Relaxed structures: TaNi5

In TaNi5, every Ni atom was replaced by Ru or Pt. Each began in the structure of TaNi5, and the atoms and the lattice relaxed within its symmetry.

TaNi5 (Cmmm), relaxed in rev-vdW-DF2 (VASP):
{"group": "Cmmm", "cell": {"a": 3.618, "b": 10.651, "c": 3.631}, "sites": [["Ni", "2c", 0, 0.5, 0.5], ["Ni", "4i", 0, 0.3331, 0], ["Ni", "4j", 0, 0.1708, 0.5], ["Ta", "2a", 0, 0, 0]]}

TaNi5 (Cmmm), relaxed in MS-B86bl (VASP):
{"group": "Cmmm", "cell": {"a": 3.591, "b": 10.615, "c": 3.61}, "sites": [["Ni", "2c", 0, 0.5, 0.5], ["Ni", "4i", 0, 0.3326, 0], ["Ni", "4j", 0, 0.1709, 0.5], ["Ta", "2a", 0, 0, 0]]}

TaNi5 (Cmmm), relaxed in HSE12s (our DFT code):
{"group": "Cmmm", "cell": {"a": 3.583, "b": 10.564, "c": 3.605}, "sites": [["Ni", "2c", 0, 0.5, 0.5], ["Ni", "4i", 0, 0.3351, 0], ["Ni", "4j", 0, 0.1694, 0.5], ["Ta", "2a", 0, 0, 0]]}

TaRu5 (Cmmm), relaxed in rev-vdW-DF2 (VASP):
{"group": "Cmmm", "cell": {"a": 3.827, "b": 11.738, "c": 3.812}, "sites": [["Ru", "2c", 0, 0.5, 0.5], ["Ru", "4i", 0, 0.3257, 0], ["Ru", "4j", 0, 0.1727, 0.5], ["Ta", "2a", 0, 0, 0]]}

TaRu5 (Cmmm), relaxed in MS-B86bl (VASP):
{"group": "Cmmm", "cell": {"a": 3.821, "b": 11.725, "c": 3.805}, "sites": [["Ru", "2c", 0, 0.5, 0.5], ["Ru", "4i", 0, 0.3254, 0], ["Ru", "4j", 0, 0.1727, 0.5], ["Ta", "2a", 0, 0, 0]]}

TaRu5 (Cmmm), relaxed in HSE12s (our DFT code):
{"group": "Cmmm", "cell": {"a": 3.801, "b": 11.653, "c": 3.771}, "sites": [["Ru", "2c", 0, 0.5, 0.5], ["Ru", "4i", 0, 0.3234, 0], ["Ru", "4j", 0, 0.1739, 0.5], ["Ta", "2a", 0, 0, 0]]}

TaRu5 (Cmmm), relaxed in HSE06 (our DFT code):
{"group": "Cmmm", "cell": {"a": 3.811, "b": 11.704, "c": 3.782}, "sites": [["Ru", "2c", 0, 0.5, 0.5], ["Ru", "4i", 0, 0.3233, 0], ["Ru", "4j", 0, 0.1739, 0.5], ["Ta", "2a", 0, 0, 0]]}

TaPt5 (Cmmm), relaxed in r2SCAN+rVV10 (our DFT code):
{"group": "Cmmm", "cell": {"a": 3.917, "b": 11.797, "c": 3.992}, "sites": [["Pt", "2c", 0, 0.5, 0.5], ["Pt", "4i", 0, 0.3412, 0], ["Pt", "4j", 0, 0.1647, 0.5], ["Ta", "2a", 0, 0, 0]]}

TaRu5 (Cmmm), held on the lattice of TaNi5, relaxed in r2SCAN (our DFT code):
{"group": "Cmmm", "cell": {"a": 3.596, "b": 10.602, "c": 3.615}, "sites": [["Ru", "2c", 0, 0.5, 0.5], ["Ru", "4i", 0, 0.3287, 0], ["Ru", "4j", 0, 0.17, 0.5], ["Ta", "2a", 0, 0, 0]]}

TaRu5 (Cmmm), held on the lattice of TaNi5, relaxed in PBEsol (our DFT code):
{"group": "Cmmm", "cell": {"a": 3.589, "b": 10.58, "c": 3.603}, "sites": [["Ru", "2c", 0, 0.5, 0.5], ["Ru", "4i", 0, 0.3288, 0], ["Ru", "4j", 0, 0.1699, 0.5], ["Ta", "2a", 0, 0, 0]]}

TaRu5 (Cmmm), held on the lattice of TaNi5, relaxed in r2SCAN+rVV10 (our DFT code):
{"group": "Cmmm", "cell": {"a": 3.585, "b": 10.567, "c": 3.603}, "sites": [["Ru", "2c", 0, 0.5, 0.5], ["Ru", "4i", 0, 0.3288, 0], ["Ru", "4j", 0, 0.17, 0.5], ["Ta", "2a", 0, 0, 0]]}

TaRu5 (Cmmm), held on the lattice of TaNi5, relaxed in HSE06 (our DFT code):
{"group": "Cmmm", "cell": {"a": 3.596, "b": 10.604, "c": 3.613}, "sites": [["Ru", "2c", 0, 0.5, 0.5], ["Ru", "4i", 0, 0.3276, 0], ["Ru", "4j", 0, 0.171, 0.5], ["Ta", "2a", 0, 0, 0]]}
